Relaxed structures: In5PAsSb3

Films of In5PAsSb3 with (010) faces were cut to different thicknesses. Each has the bulk's composition, and bare surfaces. Indices refer to the conventional cell of the ordered crystal (Imm2). On the tetragonal axes of the simpler crystal in which P and As aren't told apart, (010) is of the type {100}. The in-plane lattice was held at the bulk's, and all atoms relaxed.

The (010) surface of In5PAsSb3 (Imm2), 4.5 Å film, relaxed in r2SCAN:
20
Lattice="4.4849 0 0 0 31.6423 0 0 0 15.232" pbc="T T F"
Sb 0 4.471 5.937
Sb 0 23.3 6.005
Sb 0 30 6.041
As 0 17.262 6.289
P 0 10.785 6.836
In 2.242 28.725 7.102
In 2.242 3.321 7.163
In 2.242 16.214 7.283
In 2.242 22.256 7.316
In 0 25.609 7.572
In 2.242 9.788 7.66
In 0 0.393 7.949
In 0 6.434 7.916
In 0 12.904 8.13
In 0 19.142 8.07
P 2.242 26.606 8.396
As 2.242 1.441 8.943
Sb 2.242 7.479 9.227
Sb 2.242 14.179 9.191
Sb 2.242 20.292 9.295

The (010) surface of In5PAsSb3 (Imm2), 4.5 Å film, relaxed in PBEsol:
20
Lattice="4.4638 0 0 0 31.4464 0 0 0 15.232" pbc="T T F"
Sb 0 4.434 5.935
Sb 0 23.158 6.01
Sb 0 29.809 6.058
As 0 17.161 6.264
P 0 10.712 6.796
In 2.232 28.543 7.131
In 2.232 3.306 7.181
In 2.232 16.123 7.278
In 2.232 22.12 7.326
In 2.232 9.728 7.644
In 0 25.451 7.588
In 0 6.396 7.906
In 0 0.4 7.954
In 0 12.82 8.101
In 0 19.029 8.051
P 2.232 26.436 8.436
As 2.232 1.438 8.968
Sb 2.232 7.435 9.222
Sb 2.232 14.086 9.174
Sb 2.232 20.158 9.297

The (010) surface of In5PAsSb3 (Imm2), 6.7 Å film, relaxed in r2SCAN:
30
Lattice="4.4849 0 0 0 31.6423 0 0 0 17.464" pbc="T T F"
Sb 0 4.586 6.148
Sb 0 24.057 6.135
Sb 0 30.014 6.143
As 0 17.48 6.324
P 0 11.06 6.431
In 2.242 3.126 6.934
In 2.242 9.841 6.908
In 2.242 16.169 6.887
In 2.242 22.573 6.875
In 2.242 28.571 6.953
As 2.242 1.191 8.732
In 0 5.875 8.732
Sb 2.242 7.644 8.732
In 0 12.254 8.732
Sb 2.242 14.003 8.732
In 0 18.671 8.732
Sb 2.242 20.432 8.732
In 0 25.31 8.732
P 2.242 26.738 8.732
In 0 31.296 8.732
In 2.242 3.126 10.53
In 2.242 28.571 10.511
In 2.242 9.841 10.556
In 2.242 16.169 10.577
In 2.242 22.573 10.589
P 0 11.06 11.033
As 0 17.48 11.14
Sb 0 4.586 11.316
Sb 0 24.057 11.329
Sb 0 30.014 11.321

The (010) surface of In5PAsSb3 (Imm2), 6.7 Å film, relaxed in PBEsol:
30
Lattice="4.4638 0 0 0 31.4464 0 0 0 17.464" pbc="T T F"
Sb 0 23.916 6.143
Sb 0 29.834 6.148
Sb 0 4.57 6.154
As 0 17.38 6.322
P 0 11.003 6.429
In 2.232 9.788 6.932
In 2.232 16.072 6.91
In 2.232 22.44 6.903
In 2.232 3.116 6.957
In 2.232 28.399 6.975
As 2.232 1.169 8.732
In 0 5.822 8.732
Sb 2.232 7.587 8.732
In 0 12.159 8.732
Sb 2.232 13.904 8.732
In 0 18.534 8.732
Sb 2.232 20.291 8.732
In 0 25.138 8.732
P 2.232 26.559 8.732
In 0 31.078 8.732
In 2.232 3.116 10.507
In 2.232 9.788 10.532
In 2.232 28.399 10.489
In 2.232 16.072 10.554
In 2.232 22.44 10.561
P 0 11.003 11.035
As 0 17.38 11.142
Sb 0 4.57 11.31
Sb 0 23.916 11.321
Sb 0 29.834 11.316

The (010) surface of In5PAsSb3 (Imm2), 8.9 Å film, relaxed in r2SCAN:
40
Lattice="4.4849 0 0 0 31.6423 0 0 0 19.696" pbc="T T F"
P 0 11.101 5.902
Sb 0 4.24 5.963
As 0 17.741 6.149
In 2.242 9.941 6.485
Sb 0 24.256 6.561
Sb 0 29.785 6.577
In 2.242 16.433 6.711
In 2.242 3.02 7.109
In 2.242 22.773 7.323
In 2.242 28.511 7.661
In 0 12.425 8.092
In 0 6.027 8.173
Sb 2.242 7.748 8.249
Sb 2.242 14.123 8.305
In 0 18.827 8.571
In 0 31.413 8.91
Sb 2.242 20.506 8.967
As 2.242 1.273 9.054
In 0 25.361 9.189
P 2.242 26.741 9.467
P 0 10.92 10.229
In 2.242 9.539 10.507
As 0 17.094 10.642
Sb 0 4.685 10.729
In 2.242 15.592 10.786
In 2.242 3.006 11.125
Sb 0 23.569 11.447
Sb 0 29.944 11.391
In 2.242 21.848 11.523
In 2.242 28.246 11.604
In 0 12.689 12.035
In 0 6.952 12.373
In 0 18.841 12.587
In 0 0.612 12.985
Sb 2.242 8.435 13.135
Sb 2.242 13.964 13.119
In 0 25.762 13.211
As 2.242 1.92 13.547
Sb 2.242 20.061 13.733
P 2.242 26.922 13.794

The (010) surface of In5PAsSb3 (Imm2), 8.9 Å film, relaxed in PBEsol:
40
Lattice="4.4638 0 0 0 31.4464 0 0 0 19.696" pbc="T T F"
P 0 11.04 5.903
Sb 0 4.21 5.966
As 0 17.643 6.154
In 2.232 9.888 6.513
Sb 0 24.118 6.585
Sb 0 29.589 6.587
In 2.232 16.34 6.744
In 2.232 3.013 7.138
In 2.232 22.646 7.369
In 2.232 28.336 7.696
In 0 12.345 8.092
In 0 5.981 8.168
Sb 2.232 7.692 8.254
Sb 2.232 14.033 8.32
In 0 18.707 8.576
In 0 31.209 8.909
Sb 2.232 20.374 8.989
As 2.232 1.257 9.065
In 0 25.2 9.205
P 2.232 26.566 9.489
P 0 10.843 10.207
In 2.232 9.477 10.491
As 0 16.98 10.631
Sb 0 4.651 10.707
In 2.232 15.486 10.787
In 2.232 2.984 11.12
Sb 0 23.415 11.442
Sb 0 29.756 11.377
In 2.232 21.704 11.528
In 2.232 28.068 11.604
In 0 12.613 12
In 0 6.923 12.327
In 0 18.736 12.558
In 0 0.617 12.952
Sb 2.232 8.395 13.112
Sb 2.232 13.866 13.109
In 0 25.611 13.183
As 2.232 1.919 13.542
Sb 2.232 19.933 13.73
P 2.232 26.763 13.793
